In3AlGa2P3Sb3 (P31m)

In3AlGa2P3Sb3 was derived from InGaAsSb (Cm; itself made from InSb by substitution) by replacing 33.3% of the Ga by Al in an ordered pattern, then replacing As by P.

Method
We optimised the atoms and lattice with plane-wave r2SCAN in VASP, keeping the symmetry. We then ran the hybrid HSE06 (VASP) on the result. For comparison we relaxed it with PBEsol (VASP).

Computing times, on virtual CPUs of a shared Intel Xeon server
Method | k-points | One run
r2SCAN (VASP) | 5×5×5 | 5.7 min on 2 CPUs
PBEsol (VASP) | 5×5×5 | 4.9 min on 1 CPU
LAK (VASP) | 5×5×5 | 5.9 min on 2 CPUs
TASK (VASP) | 5×5×5 | 24 min on 2 CPUs
r2SCANh (VASP) | 3×3×3 | 4.6 min on 16 CPUs
HSE06 (VASP) | 3×3×3 | 8.7 min on 16 CPUs
One run is the wall time to compute the 12-atom cell from scratch, at fixed geometry with those k-points, plus any analysis of its bands, orbitals and charges, which differs between methods.

Spin-orbit coupling is left out of the properties listed below, though the crystal holds Sb. The formation energy's elemental references include orthorhombic P. The hardness isn't simulated, but is estimated as 0.151 times the shear modulus, by Teter's empirical rule. In tests on known covalent crystals, that was typically within 20% of the measured hardness, and at times 50% off. It leaves out the hardening of real samples by alloying, dopants and other defects.

Structure
The crystal is trigonal, P31m (No. 157), with a = 7.357 Å, c = 6.993 Å. Its sites are Al 1a (0, 0, 0.987); Ga 2b (1/3, 2/3, 0.992); P 1a (0, 0, 0.649), 2b (1/3, 2/3, 0.652); In 3c (0, 0.6656, 0.532); Sb 3c (0, 0.6659, 0.127).

Stability
At 0 K, PBEsol finds no imaginary vibration at the zone centre.

Properties
Property | r2SCAN | HSE06 | PBEsol
Band gap (eV) | 0.33 | 0.62 | 0.00
Formation energy (eV/atom) | −0.307 | n/a | −0.163
Volume per atom (Å³) | 27.32 | n/a | 27.00
Bulk modulus (GPa) | 60 | n/a | 58
Vickers hardness estimate (GPa) | 5.0 | n/a | 4.5
Harmonic-mean electron mass (m_e) | 0.083 | n/a | n/a

In r2SCAN the valence edge is mainly Sb p; the conduction edge is mainly In s and P s.